Relaxed structures: Li

In pure Li, every Li atom was replaced by Na, K or Ba. Each began in the structure of Li, and the atoms and the lattice relaxed within its symmetry.

Li (Im-3m), relaxed in rSCAN (GPAW):
{"group": "Im-3m", "cell": {"a": 3.491}, "sites": [["Li", "2a", 0, 0, 0]]}

Ba (Im-3m), relaxed in rSCAN (GPAW):
{"group": "Im-3m", "cell": {"a": 5.104}, "sites": [["Ba", "2a", 0, 0, 0]]}
